Relaxed structures from a DFT study of P on As's site in As2Te3 (C2/m)

They can include metastable forms and reference structures, such as a clean host or a free molecule. Learned potentials proposed many of the starting structures, and made any amorphous part.

A periodic cell (As19PTe30), relaxed in r2SCAN+rVV10 with forces of up to 0.12 eV/Å left:
50
Lattice="-0.8559 0 9.9521 7.3066 -10.0542 0.0239 7.3066 10.0542 0.0239" pbc="T T T"
Te 5.401 -6.043 0.384
Te 5.411 -2.017 0.363
Te 12.678 0.006 0.39
Te 5.409 2.019 0.359
Te 5.407 6.049 0.382
As 10.182 -4.027 1.435
As 2.886 -2.004 1.395
As 10.149 0.004 1.427
As 2.884 2.009 1.39
As 10.177 4.033 1.433
Te 7.493 -8.099 2.748
Te 7.455 -0.001 2.746
Te 7.49 8.109 2.741
Te 7.485 -4.059 2.773
Te 7.474 4.066 2.764
Te 3.666 -4.013 3.381
Te 10.945 -2.005 3.4
Te 3.611 0 3.409
Te 10.942 2.012 3.402
Te 3.673 4.017 3.378
P 1.195 0.002 4.088
As 8.516 -6.068 4.247
As 8.474 -2.016 4.228
As 8.467 2.02 4.222
As 8.504 6.072 4.239
As 5.271 -6.035 5.771
As 5.294 -2.007 5.774
As 12.581 0.002 5.79
As 5.291 2.014 5.773
As 5.264 6.041 5.768
Te 10.093 -4.019 6.612
Te 2.813 -2.007 6.599
Te 10.109 0.005 6.616
Te 2.812 2.011 6.597
Te 10.097 4.026 6.612
Te 6.284 -4.028 7.25
Te 6.283 4.032 7.249
Te 6.278 -8.046 7.255
Te 6.307 0.004 7.255
Te 6.278 8.047 7.253
As 3.579 -4.013 8.551
As 10.885 -2.008 8.609
As 3.615 -0.001 8.572
As 10.885 2.017 8.604
As 3.58 4.019 8.551
Te 8.365 -6.044 9.633
Te 8.352 -2.022 9.632
Te 1.077 0.003 9.594
Te 8.354 2.029 9.63
Te 8.365 6.05 9.63

A periodic cell (As19PTe30, charge -2), relaxed in r2SCAN+rVV10:
50
Lattice="-0.8559 0 9.9521 7.3066 -10.0542 0.0239 7.3066 10.0542 0.0239" pbc="T T T"
Te 12.812 0.001 0.28
Te 5.44 -5.948 0.355
Te 5.418 -1.973 0.388
Te 5.417 1.977 0.386
Te 5.442 5.953 0.356
As 10.217 -4.089 1.312
As 10.213 4.092 1.312
As 10.348 0 1.441
As 2.961 -1.833 1.609
As 2.96 1.836 1.607
Te 7.373 -8.047 2.786
Te 7.378 8.053 2.789
Te 7.596 -3.982 2.942
Te 7.713 0 2.924
Te 7.596 3.987 2.945
Te 11.27 -2.027 3.427
Te 11.268 2.032 3.432
Te 3.738 -3.956 3.46
Te 3.57 0.003 3.459
Te 3.734 3.957 3.462
As 8.553 -6.07 4.307
P 0.151 0.004 4.329
As 8.559 6.073 4.311
As 8.804 -1.993 4.379
As 8.801 1.995 4.378
As 12.441 0.004 5.274
As 5.152 -5.993 5.679
As 5.097 -2.024 5.721
As 5.096 2.025 5.718
As 5.16 5.995 5.68
Te 10.016 -4.027 6.625
Te 10.008 4.033 6.629
Te 2.642 -1.983 6.674
Te 2.644 1.986 6.678
Te 9.739 0.002 6.879
Te 6.181 -8.08 6.987
Te 6.183 8.083 6.989
Te 6.208 -3.978 7.186
Te 6.104 0.001 7.214
Te 6.212 3.978 7.183
As 10.929 -1.931 8.446
As 10.924 1.936 8.449
As 3.537 0 8.547
As 3.598 -3.932 8.638
As 3.599 3.935 8.638
Te 8.372 -6.009 9.665
Te 8.462 -2.004 9.71
Te 1.035 0 9.713
Te 8.458 2.004 9.711
Te 8.37 6.012 9.667

A periodic cell (As19PTe30, charge -4), relaxed in r2SCAN+rVV10 with forces of up to 0.11 eV/Å left:
50
Lattice="-0.8559 0 9.9521 7.3066 -10.0542 0.0239 7.3066 10.0542 0.0239" pbc="T T T"
Te 12.853 0.047 0.261
Te 5.363 -5.945 0.365
Te 5.289 -2.018 0.42
Te 5.428 1.943 0.367
Te 5.545 5.922 0.361
As 10.328 -4.031 1.3
As 10.108 4.023 1.344
As 10.378 -0.107 1.393
As 2.97 1.927 1.59
As 2.727 -1.795 1.75
Te 7.443 -7.817 2.762
Te 7.593 -3.976 2.85
Te 7.709 -0.074 2.915
Te 7.551 3.655 2.948
Te 7.384 8.273 2.969
Te 11.251 -2.044 3.402
Te 3.662 0.043 3.402
Te 11.334 2.009 3.392
Te 3.5 -4.004 3.515
Te 3.81 3.994 3.455
As 8.277 5.855 4.171
As 8.626 -5.946 4.289
As 8.782 -2.088 4.301
P 0.326 0.31 4.311
As 8.876 1.799 4.37
As 12.681 0.255 5.325
As 5.021 -5.89 5.673
As 4.968 -2.06 5.725
As 5.045 1.959 5.726
As 5.423 5.953 5.799
Te 10.245 -4.019 6.587
Te 9.898 4 6.615
Te 2.524 -1.994 6.693
Te 2.602 1.997 6.695
Te 9.851 -0.031 6.819
Te 6.191 -7.96 7.031
Te 6.295 8.172 7.007
Te 6.101 -0.074 7.134
Te 6.105 -3.964 7.19
Te 6.278 3.778 7.215
As 11.104 -1.864 8.368
As 10.846 1.958 8.439
As 3.491 -0.068 8.623
As 3.646 3.939 8.61
As 3.467 -3.926 8.717
Te 8.411 -5.968 9.625
Te 8.546 -2.036 9.671
Te 8.399 1.943 9.698
Te 8.242 5.972 9.727
Te 1.003 0.056 9.755

A periodic cell (As19PTe30, charge -3, net moment 1 μB), relaxed in r2SCAN+rVV10:
50
Lattice="-0.8559 0 9.9521 7.3066 -10.0542 0.0239 7.3066 10.0542 0.0239" pbc="T T T"
Te 12.823 0.029 0.279
Te 5.383 -5.952 0.361
Te 5.371 -1.997 0.411
Te 5.442 1.961 0.391
Te 5.505 5.943 0.374
As 10.275 -4.066 1.309
As 10.124 4.061 1.302
As 10.368 -0.08 1.443
As 2.976 1.878 1.597
As 2.887 -1.806 1.663
Te 7.392 -7.966 2.766
Te 7.354 8.152 2.812
Te 7.576 -3.989 2.88
Te 7.683 -0.05 2.899
Te 7.549 3.86 2.932
Te 11.231 -2.036 3.419
Te 11.267 2.013 3.424
Te 3.625 -3.974 3.48
Te 3.581 0.032 3.456
Te 3.752 3.973 3.479
As 8.427 6.003 4.24
As 8.556 -6.028 4.281
As 8.748 -2.048 4.322
P 0.204 0.111 4.303
As 8.782 1.911 4.344
As 12.528 0.114 5.296
As 5.108 -5.959 5.702
As 5.032 -2.055 5.71
As 5.149 2.01 5.757
As 5.331 5.987 5.772
Te 10.165 -4.025 6.606
Te 9.965 4.028 6.623
Te 2.588 -1.984 6.679
Te 2.688 1.995 6.682
Te 9.795 -0.01 6.853
Te 6.178 -8.061 7.004
Te 6.246 8.163 7.023
Te 6.171 -3.959 7.188
Te 6.124 -0.064 7.177
Te 6.296 3.909 7.242
As 10.999 -1.892 8.407
As 10.859 1.954 8.46
As 3.531 -0.026 8.56
As 3.652 3.944 8.645
As 3.543 -3.928 8.68
Te 8.409 -5.992 9.639
Te 8.499 -2.029 9.694
Te 1.039 0.037 9.718
Te 8.409 1.974 9.702
Te 8.308 6.017 9.687

A periodic cell (As19PTe30), relaxed in r2SCAN+rVV10:
50
Lattice="-0.8559 0 9.9521 7.3066 -10.0542 0.0239 7.3066 10.0542 0.0239" pbc="T T T"
Te 5.395 -1.957 0.314
Te 5.39 1.954 0.311
Te 5.395 -6.011 0.37
Te 12.705 0.002 0.395
Te 5.399 6.012 0.366
As 10.19 -4.041 1.436
As 2.883 -1.985 1.369
As 10.175 0.001 1.436
As 2.876 1.988 1.369
As 10.182 4.035 1.437
Te 7.466 -8.045 2.73
Te 7.468 8.045 2.73
Te 7.48 -4.023 2.755
Te 7.482 -0.005 2.755
Te 7.472 4.023 2.753
Te 3.675 -4.002 3.362
Te 10.963 -2.017 3.416
Te 3.652 -0.002 3.377
Te 10.958 2.014 3.415
Te 3.68 4 3.366
As 8.507 -6.055 4.215
As 8.489 -2.02 4.244
As 1.169 -0.001 4.18
As 8.482 2.014 4.239
As 8.503 6.052 4.216
As 5.269 -6.027 5.766
As 5.27 -1.986 5.807
As 12.574 0.001 5.795
As 5.275 1.986 5.805
As 5.265 6.027 5.763
Te 10.096 -4.027 6.616
Te 2.791 -1.961 6.623
Te 10.105 0 6.632
Te 2.8 1.959 6.625
Te 10.098 4.026 6.616
Te 6.276 8.035 7.248
Te 6.275 -8.037 7.252
Te 6.276 -4.021 7.257
Te 6.258 0 7.327
Te 6.277 4.019 7.254
As 3.568 -4.007 8.542
As 3.569 4.003 8.542
As 10.891 -2.009 8.607
P 3.6 -0.001 8.596
As 10.887 2.011 8.608
Te 1.139 0.002 9.528
Te 8.363 -6.035 9.626
Te 8.369 -2.023 9.641
Te 8.363 2.019 9.638
Te 8.365 6.031 9.629

A periodic cell (As39PTe60, charge -4), relaxed in r2SCAN+rVV10:
100
Lattice="-14.6132 0 -0.0479 -6.4507 10.0542 -9.9761 -6.4507 -10.0542 -9.9761" pbc="T T T"
Te -14.738 0.019 -19.616
As -17.297 0.028 -18.554
Te -12.734 -1.933 -17.089
Te -19.876 0.026 -17.071
Te -12.738 2.071 -17.116
Te -16.367 -1.991 -16.628
Te -23.774 0.037 -16.607
Te -16.346 2.035 -16.617
As -18.796 -1.986 -15.583
P -12.476 0.067 -15.567
As -18.77 2.051 -15.561
As -11.556 4.053 -15.576
As -11.565 -4.135 -15.525
As -14.74 0.033 -14.648
As -22.529 -1.974 -14.535
As -22.478 2 -14.454
As -15.119 -4.03 -14.431
As -15.124 4.052 -14.399
Te -10.223 -6.043 -13.365
Te -17.533 -4.023 -13.383
Te -17.555 4.034 -13.379
Te -10.279 -1.966 -13.348
Te -17.685 0.005 -13.265
Te -10.254 1.997 -13.316
Te -10.17 6.026 -13.318
Te -21.372 -3.971 -12.982
Te -14.018 -1.995 -12.956
Te -13.995 -6.023 -12.894
Te -21.406 0.002 -12.941
Te -14.026 2.03 -12.921
Te -21.308 3.971 -12.876
Te -13.997 6.031 -12.84
As -16.652 -1.912 -11.567
As -9.323 -3.947 -11.48
As -9.283 -0.006 -11.474
As -16.693 1.913 -11.549
As -9.242 -8.023 -11.432
As -16.613 -6.037 -11.357
As -9.313 3.952 -11.405
As -9.252 8.032 -11.372
As -16.635 6.038 -11.282
Te -19.146 -6.007 -10.364
Te -11.801 -8.021 -10.33
Te -11.853 -4.009 -10.332
Te -19.147 -2.031 -10.314
Te -11.882 0.01 -10.314
Te -19.164 1.993 -10.28
Te -11.843 4.027 -10.313
Te -19.173 5.983 -10.279
Te -11.797 8.057 -10.316
Te -15.647 -0.002 -9.756
Te -15.656 -8.036 -9.666
Te -8.298 -5.983 -9.716
Te -15.635 -4.043 -9.688
Te -8.335 -2.002 -9.699
Te -8.335 1.98 -9.659
Te -15.645 4.038 -9.658
Te -8.315 5.993 -9.637
Te -15.666 8.035 -9.633
As -18.175 -4.009 -8.66
As -10.814 -5.989 -8.632
As -10.88 -1.968 -8.624
As -18.147 -0.03 -8.603
As -10.881 1.975 -8.594
As -18.19 3.982 -8.612
As -10.83 6.02 -8.592
As -18.14 -8.106 -8.437
As -18.196 8.183 -8.353
Te -13.453 -6.026 -7.108
Te -6.157 -4.021 -7.081
Te -13.47 -1.993 -7.112
Te -6.134 -0.05 -7.056
Te -13.475 2.014 -7.103
Te -13.471 6.058 -7.104
Te -6.142 3.95 -7.023
Te -17.217 -2.052 -6.679
Te -9.948 0 -6.674
Te -17.265 -6.037 -6.629
Te -9.936 -3.987 -6.647
Te -17.22 1.958 -6.641
Te -9.956 4.01 -6.641
Te -17.278 6.022 -6.572
As -12.374 -4.003 -5.623
As -5.009 -2.038 -5.566
As -12.361 0.01 -5.582
As -12.387 4.032 -5.606
As -5.021 1.905 -5.537
As -15.97 4.11 -4.492
As -15.872 -4.083 -4.361
As -8.616 2 -4.373
As -8.609 -2.015 -4.341
As -15.818 -0.027 -4.348
Te -11.067 -2.005 -3.378
Te -11.074 1.993 -3.388
Te -3.688 -0.03 -3.335
Te -14.788 -2.058 -2.854
Te -7.522 0.01 -2.862
Te -14.808 1.977 -2.906
As -10.189 -0.026 -1.359
Te -12.693 -0.009 -0.292

A periodic cell (As39PTe60), relaxed in r2SCAN+rVV10:
100
Lattice="-14.6132 0 -0.0479 -6.4507 10.0542 -9.9761 -6.4507 -10.0542 -9.9761" pbc="T T T"
Te -14.812 0.001 -19.65
As -17.35 0.002 -18.565
Te -12.614 -1.942 -17.067
Te -19.958 0.003 -17.101
Te -12.614 1.944 -17.067
Te -16.422 -2.008 -16.617
Te -23.783 0 -16.623
Te -16.42 2.007 -16.617
P -11.558 0.002 -15.707
As -18.864 -2.007 -15.594
As -18.862 2.014 -15.595
As -11.523 -3.989 -15.541
As -11.523 3.994 -15.541
As -15.098 -4.022 -14.382
As -22.39 -2.01 -14.39
As -15.093 -0.006 -14.385
As -22.391 1.999 -14.392
As -15.099 4.011 -14.382
Te -17.541 -4.021 -13.358
Te -17.534 -0.001 -13.358
Te -17.542 4.018 -13.356
Te -10.243 6.017 -13.351
Te -10.242 -6.02 -13.349
Te -10.217 -1.996 -13.32
Te -10.219 1.989 -13.32
Te -14.013 -6.032 -12.871
Te -21.315 -4.029 -12.892
Te -14.01 -2.014 -12.871
Te -21.301 -0.003 -12.872
Te -14.011 2.004 -12.871
Te -21.316 4.019 -12.893
Te -14.013 6.022 -12.871
As -9.316 -8.039 -11.391
As -16.618 -6.03 -11.416
As -9.321 -3.998 -11.41
As -16.616 -2.013 -11.411
As -9.293 -0.005 -11.365
As -16.616 2.004 -11.41
As -9.325 3.985 -11.414
As -16.618 6.021 -11.417
As -9.315 8.032 -11.39
Te -11.857 -8.039 -10.318
Te -19.16 -6.038 -10.338
Te -11.848 -4.016 -10.316
Te -19.156 -2.018 -10.327
Te -11.841 -0.003 -10.305
Te -19.156 2.013 -10.326
Te -11.851 4.011 -10.315
Te -19.159 6.032 -10.336
Te -11.857 8.035 -10.319
Te -15.647 -8.046 -9.689
Te -8.343 -6.046 -9.66
Te -15.649 -4.025 -9.681
Te -15.649 0 -9.679
Te -15.649 4.026 -9.679
Te -8.344 6.046 -9.662
Te -15.646 8.048 -9.691
Te -8.336 -2.022 -9.646
Te -8.337 2.024 -9.646
As -18.18 -8.045 -8.626
As -10.874 -6.03 -8.59
As -18.189 -4.028 -8.596
As -10.878 -2.01 -8.574
As -18.194 0.002 -8.6
As -10.879 2.014 -8.575
As -18.189 4.031 -8.594
As -10.874 6.035 -8.589
As -18.178 8.049 -8.627
Te -13.494 -6.029 -7.127
Te -6.173 -4.055 -7.083
Te -13.482 -2.01 -7.123
Te -6.175 0.002 -7.09
Te -13.483 2.013 -7.123
Te -6.173 4.056 -7.083
Te -13.494 6.034 -7.127
Te -17.258 -6.05 -6.66
Te -17.266 -2.018 -6.661
Te -17.266 2.017 -6.661
Te -17.257 6.049 -6.658
Te -9.957 -4.03 -6.637
Te -9.954 0 -6.634
Te -9.958 4.028 -6.639
As -12.402 -4.024 -5.615
As -5.09 -2.018 -5.578
As -12.397 0.003 -5.608
As -5.09 2.023 -5.578
As -12.402 4.03 -5.616
As -15.957 -4.034 -4.44
As -8.643 -2.022 -4.414
As -15.966 -0.005 -4.44
As -8.643 2.01 -4.412
As -15.958 4.024 -4.44
Te -11.086 -2.014 -3.389
Te -3.798 -0.001 -3.375
Te -11.086 2.011 -3.389
Te -14.878 -2.014 -2.929
Te -7.557 -0.006 -2.901
Te -14.879 2.008 -2.929
As -10.163 -0.004 -1.458
Te -12.703 -0.003 -0.382

A periodic cell (As39PTe60, charge -2), relaxed in r2SCAN+rVV10:
100
Lattice="-14.6132 0 -0.0479 -6.4507 10.0542 -9.9761 -6.4507 -10.0542 -9.9761" pbc="T T T"
Te -14.801 -0.002 -19.693
As -17.381 -0.007 -18.562
Te -12.701 -1.973 -17.082
Te -19.913 -0.004 -17.126
Te -12.723 1.973 -17.1
Te -16.392 -2.001 -16.654
Te -23.741 0.005 -16.66
Te -16.406 2.007 -16.647
As -18.817 -2.02 -15.594
As -18.84 2.028 -15.609
As -11.515 -3.992 -15.509
P -12.356 0.005 -15.509
As -11.561 3.988 -15.543
As -14.646 0.001 -14.611
As -15.157 4.026 -14.463
As -15.122 -4.028 -14.444
As -22.419 -2.019 -14.427
As -22.437 2.021 -14.427
Te -10.261 -6.014 -13.388
Te -17.563 -4.009 -13.43
Te -17.584 4.009 -13.418
Te -10.274 6.012 -13.371
Te -10.24 -1.971 -13.35
Te -17.643 0.002 -13.319
Te -10.253 1.975 -13.335
Te -14.026 -6.024 -12.904
Te -21.331 -4.018 -12.912
Te -13.992 -2.025 -12.929
Te -21.363 0.004 -12.883
Te -14.007 2.03 -12.936
Te -21.345 4.015 -12.912
Te -14.044 6.019 -12.916
As -16.706 -1.902 -11.581
As -16.706 1.914 -11.581
As -9.368 -3.965 -11.454
As -9.314 -8.059 -11.405
As -16.645 -6.033 -11.377
As -9.281 0.013 -11.428
As -9.374 3.971 -11.45
As -16.648 6.026 -11.378
As -9.32 8.039 -11.415
Te -19.185 -6.012 -10.367
Te -19.189 6.006 -10.353
Te -11.857 -8.043 -10.34
Te -11.875 -4.019 -10.341
Te -19.175 -2.023 -10.323
Te -11.878 0.004 -10.33
Te -19.177 2.022 -10.31
Te -11.881 4.023 -10.331
Te -11.86 8.036 -10.337
Te -15.677 0.004 -9.771
Te -15.67 -8.048 -9.72
Te -8.354 -6.022 -9.703
Te -15.668 -4.057 -9.7
Te -8.363 -2.016 -9.675
Te -8.359 2.021 -9.672
Te -15.665 4.058 -9.701
Te -8.345 6.024 -9.704
Te -15.662 8.047 -9.732
As -18.206 -4.05 -8.678
As -18.207 4.05 -8.669
As -10.861 -6.032 -8.608
As -10.911 -1.977 -8.616
As -18.179 0.002 -8.629
As -10.909 1.993 -8.606
As -10.854 6.035 -8.599
As -18.131 -8.171 -8.464
As -18.13 8.169 -8.455
Te -13.513 -6.038 -7.148
Te -6.2 -4.065 -7.089
Te -13.517 -2.001 -7.134
Te -6.183 0 -7.094
Te -13.505 2.021 -7.129
Te -6.176 4.066 -7.072
Te -13.491 6.046 -7.132
Te -17.261 -2.03 -6.663
Te -9.981 0.003 -6.677
Te -17.247 2.019 -6.667
Te -9.959 4.022 -6.661
Te -17.286 -6.071 -6.63
Te -9.98 -4.018 -6.649
Te -17.256 6.069 -6.635
As -12.435 -4.022 -5.639
As -5.094 -2.028 -5.601
As -12.409 0.006 -5.603
As -5.077 2.026 -5.594
As -12.403 4.032 -5.624
As -15.985 -4.038 -4.469
As -16.002 -0.008 -4.507
As -15.965 4.027 -4.468
As -8.677 -2.018 -4.417
As -8.665 2.011 -4.412
Te -11.134 -2.011 -3.415
Te -3.817 -0.005 -3.385
Te -11.126 2.015 -3.424
Te -14.891 -2.022 -2.979
Te -14.883 2.003 -2.978
Te -7.57 -0.004 -2.924
As -10.214 -0.011 -1.451
Te -12.707 -0.005 -0.327

A periodic cell (As19PTe30), relaxed in HSE06:
50
Lattice="-0.8559 0 9.9521 7.3066 -10.0542 0.0239 7.3066 10.0542 0.0239" pbc="T T T"
Te 5.392 -2.009 0.344
Te 5.395 2.018 0.347
Te 5.379 6.037 0.348
Te 5.381 -6.03 0.352
Te 12.659 0.004 0.369
As 10.198 -4.023 1.441
As 2.903 -2.016 1.386
As 10.165 0.002 1.428
As 2.903 2.018 1.38
As 10.197 4.031 1.433
Te 7.538 -8.104 2.742
Te 7.479 0.004 2.743
Te 7.494 4.052 2.75
Te 7.536 8.112 2.736
Te 7.497 -4.052 2.756
Te 3.659 -4.011 3.373
Te 10.944 -2.005 3.399
Te 3.572 0.002 3.402
Te 10.931 2.014 3.397
Te 3.669 4.013 3.371
P 1.19 0.002 4.075
As 8.522 -6.063 4.218
As 8.486 -2.017 4.205
As 8.477 2.021 4.206
As 8.509 6.067 4.21
As 5.257 -6.032 5.793
As 5.278 -2.011 5.802
As 12.566 0.005 5.819
As 5.277 2.016 5.804
As 5.253 6.039 5.79
Te 10.098 -4.023 6.625
Te 2.819 -2.006 6.606
Te 10.102 0.003 6.619
Te 2.816 2.009 6.603
Te 10.101 4.03 6.622
Te 6.26 -8.039 7.26
Te 6.275 -4.029 7.264
Te 6.281 0 7.267
Te 6.271 4.038 7.26
Te 6.256 8.044 7.258
As 3.564 -4.002 8.547
As 3.566 4.003 8.545
As 10.871 -2.005 8.602
As 3.598 0.004 8.577
As 10.872 2.016 8.599
Te 1.102 -0.001 9.623
Te 8.384 6.037 9.646
Te 8.389 -6.032 9.652
Te 8.376 -2.022 9.654
Te 8.375 2.024 9.655

A periodic cell (As19PTe30, charge -2), relaxed in HSE06:
50
Lattice="-0.8559 0 9.9521 7.3066 -10.0542 0.0239 7.3066 10.0542 0.0239" pbc="T T T"
Te 12.803 0.002 0.246
Te 5.441 -5.933 0.339
Te 5.444 5.939 0.338
Te 5.368 -1.969 0.373
Te 5.366 1.974 0.372
As 10.248 -4.086 1.298
As 10.244 4.088 1.3
As 10.367 0 1.417
As 2.964 -1.819 1.607
As 2.962 1.821 1.605
Te 7.397 -8.074 2.814
Te 7.402 8.08 2.818
Te 7.626 -3.987 2.948
Te 7.764 0 2.927
Te 7.625 3.99 2.951
Te 11.284 -2.032 3.421
Te 3.559 0.003 3.44
Te 11.281 2.035 3.427
Te 3.711 -3.929 3.466
Te 3.71 3.93 3.469
As 8.555 -6.082 4.309
As 8.559 6.085 4.313
As 8.839 -1.998 4.365
P 0.149 0.004 4.368
As 8.835 1.999 4.365
As 12.468 0.005 5.245
As 5.143 -5.974 5.677
As 5.152 5.978 5.679
As 5.068 -2.025 5.757
As 5.066 2.027 5.755
Te 10.029 -4.027 6.624
Te 10.022 4.031 6.627
Te 2.636 -1.988 6.699
Te 2.637 1.994 6.703
Te 6.164 -8.073 6.947
Te 9.749 0.001 6.87
Te 6.167 8.079 6.949
Te 6.179 -3.974 7.203
Te 6.071 0.002 7.218
Te 6.181 3.975 7.202
As 10.923 -1.914 8.411
As 10.918 1.918 8.414
As 3.499 0 8.547
As 3.569 -3.939 8.657
As 3.57 3.943 8.657
Te 8.374 -5.975 9.675
Te 8.505 -2 9.729
Te 1.032 0 9.725
Te 8.5 2 9.728
Te 8.372 5.978 9.679

A periodic cell (As19PTe30, charge -4), relaxed in HSE06:
50
Lattice="-0.8559 0 9.9521 7.3066 -10.0542 0.0239 7.3066 10.0542 0.0239" pbc="T T T"
Te 12.909 0.03 0.221
Te 5.369 -5.925 0.349
Te 5.561 5.878 0.347
Te 5.217 -2.002 0.432
Te 5.384 1.922 0.372
As 10.376 -4.052 1.283
As 10.127 3.979 1.271
As 10.49 -0.186 1.351
As 2.986 1.949 1.609
As 2.65 -1.779 1.807
Te 7.442 -7.676 2.731
Te 7.671 -3.939 2.902
Te 7.796 -0.115 2.917
Te 7.602 3.556 2.927
Te 7.414 8.32 3.026
Te 11.354 -2.041 3.377
Te 3.575 0.07 3.421
Te 11.392 2.042 3.423
Te 3.828 3.973 3.482
Te 3.425 -3.987 3.566
As 8.2 5.79 4.117
As 8.66 -5.932 4.322
As 8.905 -2.074 4.303
P 0.237 0.433 4.262
As 8.916 1.755 4.373
As 12.621 0.355 5.181
As 4.979 -5.864 5.639
As 4.843 -2.06 5.73
As 5.023 1.957 5.789
As 5.442 5.926 5.796
Te 10.283 -4.02 6.596
Te 9.881 3.98 6.626
Te 2.589 2.008 6.714
Te 2.447 -2.018 6.764
Te 6.151 -7.926 6.948
Te 9.846 -0.048 6.853
Te 6.274 8.112 7.009
Te 6.046 -3.925 7.157
Te 6.014 -0.104 7.168
Te 6.265 3.782 7.254
As 11.182 -1.86 8.317
As 10.848 1.97 8.368
As 3.407 -0.104 8.63
As 3.663 3.918 8.644
As 3.463 -3.92 8.761
Te 8.447 -5.927 9.619
Te 8.598 -2.057 9.704
Te 8.466 1.923 9.676
Te 8.261 5.929 9.74
Te 0.971 0.068 9.802

A periodic cell (As19PTe30), relaxed in DD-RSH-CAM:
50
Lattice="-0.8559 0 9.9521 7.3066 -10.0542 0.0239 7.3066 10.0542 0.0239" pbc="T T T"
Te 5.396 -6.032 0.365
Te 5.405 -2.012 0.353
Te 12.671 0.004 0.379
Te 5.405 2.018 0.351
Te 5.397 6.04 0.363
As 10.188 -4.025 1.438
As 2.888 -2.007 1.393
As 10.152 0.004 1.431
As 2.887 2.011 1.391
As 10.185 4.03 1.435
Te 7.521 -8.098 2.733
Te 7.476 0.001 2.741
Te 7.493 4.057 2.744
Te 7.518 8.106 2.727
Te 7.5 -4.053 2.752
Te 3.668 -4.012 3.378
Te 10.949 -2.007 3.403
Te 3.587 0.001 3.415
Te 10.942 2.014 3.405
Te 3.677 4.016 3.377
P 1.19 0.002 4.072
As 8.52 -6.067 4.234
As 8.482 -2.017 4.224
As 8.475 2.022 4.22
As 8.508 6.07 4.227
As 5.262 -6.034 5.775
As 5.284 -2.009 5.785
As 12.57 0.004 5.798
As 5.282 2.015 5.784
As 5.256 6.041 5.772
Te 10.091 -4.022 6.617
Te 2.813 -2.004 6.599
Te 10.099 0.004 6.617
Te 2.811 2.008 6.599
Te 10.096 4.029 6.616
Te 6.259 -8.041 7.266
Te 6.274 -4.029 7.266
Te 6.288 0.001 7.271
Te 6.271 4.035 7.263
Te 6.257 8.047 7.262
As 3.577 -4.006 8.548
As 3.578 4.012 8.547
As 10.883 -2.008 8.603
As 3.612 0.001 8.576
As 10.883 2.016 8.602
Te 8.374 -6.039 9.643
Te 8.363 -2.02 9.647
Te 1.086 0.002 9.607
Te 8.362 2.024 9.644
Te 8.373 6.042 9.64

A periodic cell (As19PTe30, charge -2), relaxed in DD-RSH-CAM:
50
Lattice="-0.8559 0 9.9521 7.3066 -10.0542 0.0239 7.3066 10.0542 0.0239" pbc="T T T"
Te 5.447 -5.943 0.343
Te 12.812 0.002 0.259
Te 5.45 5.949 0.343
Te 5.385 -1.967 0.379
Te 5.383 1.971 0.378
As 10.228 -4.088 1.312
As 10.224 4.091 1.313
As 10.347 -0.001 1.422
As 2.95 -1.83 1.601
As 2.948 1.832 1.599
Te 7.394 -8.065 2.809
Te 7.401 8.07 2.813
Te 7.762 0 2.935
Te 7.627 -3.985 2.951
Te 7.627 3.987 2.953
Te 11.303 -2.037 3.417
Te 11.299 2.041 3.424
Te 3.739 -3.938 3.462
Te 3.517 0.003 3.479
Te 3.737 3.938 3.465
As 8.566 -6.076 4.321
As 8.571 6.079 4.325
As 8.85 -1.993 4.39
P 0.139 0.004 4.367
As 8.845 1.995 4.39
As 12.435 0.005 5.237
As 5.138 -5.978 5.662
As 5.067 -2.029 5.727
As 5.065 2.03 5.726
As 5.147 5.982 5.664
Te 10.011 -4.029 6.623
Te 10.003 4.032 6.627
Te 2.631 -1.992 6.691
Te 2.63 1.998 6.695
Te 6.171 -8.078 6.95
Te 9.723 0.001 6.872
Te 6.175 8.084 6.951
Te 6.179 -3.973 7.203
Te 6.072 0.002 7.207
Te 6.182 3.974 7.203
As 10.946 -1.925 8.426
As 10.942 1.929 8.429
As 3.522 0.001 8.544
As 3.582 -3.938 8.641
As 3.582 3.942 8.64
Te 8.368 -5.999 9.677
Te 8.496 -2 9.712
Te 1.024 0 9.722
Te 8.492 2 9.712
Te 8.365 6.002 9.68

A periodic cell (As19PTe30, charge -4), relaxed in DD-RSH-CAM:
50
Lattice="-0.8559 0 9.9521 7.3066 -10.0542 0.0239 7.3066 10.0542 0.0239" pbc="T T T"
Te 12.861 0.043 0.239
Te 5.551 5.915 0.337
Te 5.364 -5.947 0.356
Te 5.255 -2.005 0.421
Te 5.409 1.934 0.372
As 10.346 -4.042 1.298
As 10.104 4.006 1.32
As 10.41 -0.117 1.395
As 2.973 1.934 1.609
As 2.73 -1.795 1.743
Te 7.451 -7.782 2.781
Te 7.653 -3.959 2.87
Te 7.756 -0.075 2.93
Te 7.576 3.633 2.959
Te 7.398 8.267 2.962
Te 11.318 -2.042 3.385
Te 3.582 0.048 3.438
Te 11.368 2.028 3.393
Te 3.503 -3.997 3.535
Te 3.834 3.986 3.472
As 8.277 5.872 4.163
As 8.652 -5.935 4.315
As 8.858 -2.078 4.308
P 0.274 0.316 4.312
As 8.912 1.806 4.39
As 12.634 0.249 5.262
As 5.008 -5.901 5.646
As 4.901 -2.081 5.706
As 5.028 1.969 5.737
As 5.429 5.956 5.791
Te 10.25 -4.021 6.583
Te 9.89 4 6.613
Te 2.485 -2.009 6.723
Te 2.588 2.004 6.703
Te 9.806 -0.031 6.842
Te 6.167 -7.984 6.988
Te 6.278 8.181 6.989
Te 6.039 -0.083 7.14
Te 6.067 -3.961 7.172
Te 6.26 3.784 7.224
As 11.113 -1.86 8.357
As 10.86 1.961 8.413
As 3.469 -0.066 8.615
As 3.653 3.94 8.623
As 3.468 -3.938 8.718
Te 8.427 -5.957 9.632
Te 8.576 -2.04 9.684
Te 8.438 1.937 9.695
Te 8.254 5.961 9.735
Te 0.997 0.057 9.783
